Relaxed structures: La3BiO6

In La3BiO6, one La atom in 12 was replaced by Sr, Pr or Lu. All runs used one cell of 40 atoms, in which the atoms and the lattice relaxed.

La3BiO6 (R-3), relaxed in PBEsol:
{"group": "R-3", "cell": {"a": 10.177, "c": 11.873}, "sites": [["Bi", "3a", 0, 0, 0], ["Bi", "3b", 0, 0, 0.5], ["La", "18f", 0.0391, 0.7735, 0.2087], ["O", "18f", 0.0282, 0.8398, 0.8706], ["O", "18f", 0.0292, 0.8085, 0.4047]]}

Sr substituting for La in La3BiO6 (R-3), 1 in 12, spin-polarized, relaxed in PBEsol:
40
Lattice="0.0004 5.887 7.8564 5.0966 2.9476 -7.8591 -5.1006 2.9494 -7.8609" pbc="T T T"
O -1.252 4.341 -10.982
O 2.039 5.615 -10.948
O -0.81 7.847 -10.93
Bi -0.01 5.844 -9.81
O 0.88 3.962 -8.69
O -2.176 6.164 -8.688
O 1.345 7.66 -8.689
La 0.949 3.529 -6.391
La -2.539 6.256 -6.357
La 1.579 7.902 -6.377
O 0.681 10.114 -6.352
O 3.295 3.202 -6.287
O -3.982 4.365 -6.34
La -2.596 2.605 -5.411
O -1.079 4.511 -5.376
La 4.147 5.283 -5.391
O 1.733 5.645 -5.369
O -0.655 7.529 -5.365
La -1.54 9.804 -5.41
Bi -0.004 5.902 -3.92
O -1.759 6.069 -2.571
La 1.561 1.99 -2.452
O 0.655 4.255 -2.508
La -4.132 6.492 -2.456
O 1.129 7.243 -2.542
La 2.566 9.171 -2.457
O -0.687 1.67 -1.551
La -1.582 3.875 -1.489
La 2.531 5.529 -1.49
O 3.972 7.421 -1.517
Sr -0.961 8.24 -1.485
O -3.392 8.603 -1.542
O -1.316 4.148 0.839
O 2.147 5.629 0.844
O -0.812 7.841 0.933
Bi -0.005 5.932 1.963
O 0.816 3.91 3.086
O -2.079 6.163 3.083
O 1.271 7.522 3.086
Bi 0.001 5.892 7.824

Sr substituting for La in La3BiO6 (R-3), 1 in 12, spin-polarized, relaxed in r2SCAN:
40
Lattice="0.0003 5.9323 7.906 5.1359 2.9699 -7.9085 -5.1368 2.97 -7.9089" pbc="T T T"
O -1.237 4.389 -11.04
O 2.011 5.659 -11.02
O -0.805 7.878 -10.993
Bi -0.009 5.876 -9.874
O 0.895 3.989 -8.742
O -2.214 6.206 -8.739
O 1.368 7.736 -8.739
La 0.962 3.559 -6.428
O -4.012 4.391 -6.392
La -2.561 6.308 -6.395
La 1.6 7.961 -6.421
O 0.69 10.198 -6.401
O 3.314 3.221 -6.302
La -2.617 2.633 -5.447
O -1.083 4.551 -5.397
La 4.179 5.32 -5.423
O 1.737 5.69 -5.387
O -0.649 7.579 -5.385
La -1.542 9.876 -5.442
Bi -0.004 5.95 -3.943
O -1.756 6.122 -2.599
O 1.131 7.29 -2.573
La 1.567 2.012 -2.462
O 0.654 4.297 -2.541
La -4.157 6.54 -2.472
La 2.585 9.233 -2.479
O -0.693 1.678 -1.572
La -1.596 3.904 -1.496
La 2.554 5.568 -1.5
O 4.009 7.481 -1.533
Sr -0.965 8.302 -1.492
O -3.422 8.673 -1.52
O -1.331 4.157 0.834
O 2.178 5.689 0.846
O -0.809 7.888 0.942
Bi -0.004 5.997 1.975
O 0.825 3.945 3.11
O -2.063 6.212 3.099
O 1.255 7.548 3.11
Bi 0.001 5.936 7.866

Pr substituting for La in La3BiO6 (R-3), 1 in 12, spin-polarized, relaxed in PBEsol:
40
Lattice="-0.0075 5.8674 7.9043 5.0839 2.9363 -7.911 -5.0698 2.9368 -7.9017" pbc="T T T"
O -1.251 4.146 -10.994
O 2.103 5.617 -11.021
O -0.812 7.822 -11.008
Bi 0.009 5.865 -9.883
O 0.812 3.923 -8.757
O -2.088 6.138 -8.758
O 1.278 7.551 -8.762
Bi 5.081 2.937 -7.905
O 3.311 3.18 -6.375
La 0.947 3.53 -6.435
O -3.978 4.346 -6.361
La -2.494 6.211 -6.436
La 1.553 7.86 -6.438
O 0.669 10.077 -6.374
O -1.098 4.459 -5.483
O 1.768 5.625 -5.475
O -0.665 7.523 -5.511
La -2.57 2.587 -5.441
La 4.128 5.273 -5.426
La -1.541 9.736 -5.424
Bi -0.003 5.885 -3.949
La 1.556 1.984 -2.472
La -4.111 6.48 -2.463
La 2.566 9.152 -2.483
O 0.678 4.21 -2.433
O -1.75 6.154 -2.37
O 1.069 7.3 -2.403
O 3.979 7.401 -1.551
O -0.664 1.658 -1.538
La -1.536 3.879 -1.481
La 2.495 5.532 -1.485
Pr -0.948 8.205 -1.48
O -3.264 8.557 -1.504
O -1.268 4.164 0.844
O 2.094 5.612 0.84
O -0.833 7.818 0.804
Bi 0.001 5.866 1.96
O 0.827 3.941 3.107
O -2.095 6.122 3.101
O 1.259 7.547 3.101

Pr substituting for La in La3BiO6 (R-3), 1 in 12, spin-polarized, relaxed in r2SCAN:
40
Lattice="-0.0068 5.9105 7.9535 5.1235 2.9605 -7.9618 -5.1105 2.9608 -7.9533" pbc="T T T"
O -1.258 4.18 -11.073
O 2.107 5.666 -11.095
O -0.816 7.875 -11.085
Bi 0.014 5.916 -9.949
O 0.816 3.975 -8.812
O -2.09 6.18 -8.813
O 1.272 7.592 -8.818
Bi 5.121 2.962 -7.955
La 0.957 3.561 -6.475
La -2.513 6.258 -6.478
La 1.563 7.922 -6.479
O 3.34 3.207 -6.421
O -4.011 4.377 -6.411
O 0.675 10.161 -6.43
La -2.588 2.609 -5.476
O -1.102 4.496 -5.512
La 4.159 5.317 -5.462
O 1.778 5.672 -5.5
O -0.67 7.579 -5.538
La -1.553 9.811 -5.463
Bi -0.004 5.931 -3.971
La 1.567 2.001 -2.489
O 0.683 4.25 -2.46
La -4.141 6.529 -2.483
La 2.588 9.22 -2.501
O -1.767 6.191 -2.402
O 1.078 7.351 -2.428
O 4.014 7.46 -1.551
O -0.667 1.667 -1.543
La -1.547 3.907 -1.492
La 2.519 5.575 -1.496
Pr -0.958 8.28 -1.489
O -3.3 8.623 -1.503
O -1.27 4.204 0.845
O 2.094 5.659 0.842
O -0.833 7.863 0.808
Bi 0.004 5.911 1.973
O 0.833 3.985 3.129
O -2.102 6.164 3.123
O 1.258 7.594 3.121

Lu substituting for La in La3BiO6 (R-3), 1 in 12, relaxed in PBEsol:
40
Lattice="-0.0326 5.8372 7.8702 5.0751 2.9317 -7.9009 -5.0285 2.9424 -7.867" pbc="T T T"
Bi 0.042 5.875 -15.752
O 2.123 5.601 -11.015
O -0.792 7.845 -10.984
Bi 0.025 5.84 -9.878
O 1.286 7.516 -8.782
O 0.738 3.926 -8.75
O -2.043 6.134 -8.742
La 1.55 7.828 -6.457
La 0.937 3.527 -6.434
La -2.467 6.193 -6.425
O 0.66 10.042 -6.373
O 3.292 3.169 -6.345
O -3.946 4.338 -6.322
O 1.76 5.624 -5.463
O -0.65 7.501 -5.52
La -2.531 2.572 -5.449
O -1.086 4.449 -5.447
La 4.111 5.264 -5.418
La -1.53 9.699 -5.391
Bi -0.002 5.91 -3.915
O -1.262 9.847 -3.047
La 1.564 1.945 -2.452
O 0.692 4.196 -2.45
La 2.519 9.123 -2.503
La -4.063 6.497 -2.447
O -1.697 6.231 -2.307
O 0.988 7.307 -2.317
O 3.962 7.393 -1.6
O -0.658 1.657 -1.54
La -1.508 3.883 -1.502
La 2.487 5.522 -1.499
Lu -0.948 8.191 -1.466
O -3.188 8.539 -1.407
O -0.843 7.797 0.699
O -1.265 4.126 0.815
O 2.082 5.591 0.822
Bi 0 5.842 1.914
O 0.833 3.956 3.089
O -2.105 6.08 3.079
O 1.218 7.506 3.08

Lu substituting for La in La3BiO6 (R-3), 1 in 12, relaxed in r2SCAN:
40
Lattice="-0.0306 5.8808 7.9172 5.1108 2.9546 -7.9473 -5.0653 2.9636 -7.9147" pbc="T T T"
Bi 0.045 5.93 -15.84
O 2.122 5.639 -11.084
O -0.802 7.954 -11.05
Bi 0.046 5.882 -9.946
O 1.261 7.512 -8.853
O 0.734 4.018 -8.802
O -2.048 6.176 -8.796
La 0.944 3.558 -6.468
La -2.475 6.227 -6.471
La 1.569 7.882 -6.51
O 0.67 10.126 -6.467
O 3.308 3.191 -6.345
O -3.964 4.368 -6.333
O -0.643 7.551 -5.592
La -2.537 2.584 -5.49
O 1.759 5.677 -5.457
O -1.078 4.488 -5.436
La 4.136 5.307 -5.443
La -1.532 9.758 -5.428
Bi 0.003 5.965 -3.937
O -1.29 9.852 -3.078
La 1.584 1.954 -2.477
O 0.706 4.245 -2.51
La -4.094 6.553 -2.457
La 2.542 9.187 -2.524
O -1.718 6.284 -2.294
O 0.993 7.37 -2.301
O -0.647 1.67 -1.59
O 4.005 7.459 -1.561
La -1.509 3.902 -1.527
La 2.511 5.567 -1.51
Lu -0.962 8.249 -1.473
O -3.227 8.608 -1.37
O -0.841 7.89 0.698
O -1.276 4.124 0.799
O 2.069 5.63 0.831
Bi 0.03 5.876 1.925
O 0.843 4.037 3.11
O -2.135 6.111 3.1
O 1.203 7.518 3.088
